Relaxed structures: InMnF3

Films of InMnF3 were cut with (010) or (100) faces. Each has the bulk's composition, and bare surfaces. Indices refer to the conventional cell of the ordered crystal (Ama2). The in-plane lattice was held at the bulk's, and all atoms relaxed.

InMnF3 (Ama2), spin-polarized, not the ground state, relaxed in PBEsol:
{"group": "Ama2", "cell": {"a": 4.06, "b": 13.47, "c": 6.582}, "sites": [["F", "4b", 0.25, 0.11, 0.295], ["F", "4b", 0.25, 0.2249, 0.8461], ["F", "4b", 0.25, 0.4394, 0.4835], ["In", "4b", 0.25, 0.3758, 0.004], ["Mn", "4b", 0.25, 0.0989, 0.9933]]}

The (010) surface of InMnF3 (Ama2), 13.5 Å film, spin-polarized, not the ground state, relaxed in PBEsol:
20
Lattice="6.5818 0 0 0 4.0605 0 0 0 25.7959" pbc="T T F"
In 0.532 3.045 7.381
F 2.086 1.015 7.746
F 5.519 1.015 7.924
Mn 3.757 1.015 8.783
F 3.692 3.045 9.345
F 0.688 3.045 10.623
F 2.654 1.015 10.708
In 5.976 1.015 11.021
Mn 2.619 3.045 11.188
F 3.781 3.045 12.781
F 0.49 1.015 13.015
Mn 5.91 1.015 14.608
In 2.686 3.045 14.775
F 5.945 3.045 15.088
F 3.978 1.015 15.173
F 0.401 1.015 16.451
Mn 0.466 3.045 17.013
F 2.228 3.045 17.872
F 5.377 3.045 18.05
In 3.823 1.015 18.415

The (010) surface of InMnF3 (Ama2), 13.5 Å film, spin-polarized, not the ground state, relaxed in r2SCAN:
20
Lattice="6.679 0 0 0 4.0408 0 0 0 25.7959" pbc="T T F"
In 0.242 3.031 7.3
F 5.27 1.01 7.651
F 1.721 1.01 8.086
Mn 3.61 1.01 8.731
F 3.742 3.031 9.309
F 0.959 3.031 10.69
F 2.912 1.01 10.824
In 6.384 1.01 10.846
Mn 2.897 3.031 11.299
F 0.69 1.01 12.866
F 4.029 3.031 12.93
Mn 6.236 1.01 14.497
In 3.045 3.031 14.95
F 6.252 3.031 14.972
F 4.299 1.01 15.105
F 0.402 1.01 16.486
Mn 0.27 3.031 17.065
F 5.061 3.031 17.71
F 1.931 3.031 18.145
In 3.581 1.01 18.496

The (100) surface of InMnF3 (Ama2), 8.1 Å film, spin-polarized, not the ground state, relaxed in PBEsol:
20
Lattice="6.5818 0 0 -3.2909 6.7352 0 0 0 19.0908" pbc="T T F"
F 3.926 3.671 6.164
F 0.247 0.583 6.466
Mn 3.216 5.376 6.616
In 3.204 1.563 6.722
F 1.265 5.518 6.735
F 1.206 2.912 8.173
Mn 0.123 1.256 8.395
F 4.777 1.773 8.517
In 0.012 4.87 8.518
F 3.455 5.819 8.64
F 0.164 0.916 10.451
In 3.303 1.865 10.573
F 1.486 4.962 10.573
Mn 3.414 5.479 10.695
F 4.497 3.823 10.918
F 4.556 1.217 12.356
In -0.087 5.172 12.368
Mn -0.075 1.359 12.474
F 3.538 6.152 12.625
F 0.635 3.065 12.927
